Relaxed structures: Sr2TiSnO6

In Sr2TiSnO6, every Sn atom was replaced by Zr, Hf or Pb. Each began in the structure of Sr2TiSnO6, and the atoms and the lattice relaxed within its symmetry.

Sr2TiPbO6 (I4/m), unstable to distortion according to a learned potential, relaxed in PBE (GPAW):
{"group": "I4/m", "cell": {"a": 5.73, "c": 8.307}, "sites": [["O", "4e", 0, 0, 0.2617], ["O", "8h", 0.1824, 0.7066, 0.5], ["Pb", "2a", 0, 0, 0], ["Sr", "4d", 0, 0.5, 0.25], ["Ti", "2b", 0, 0, 0.5]]}
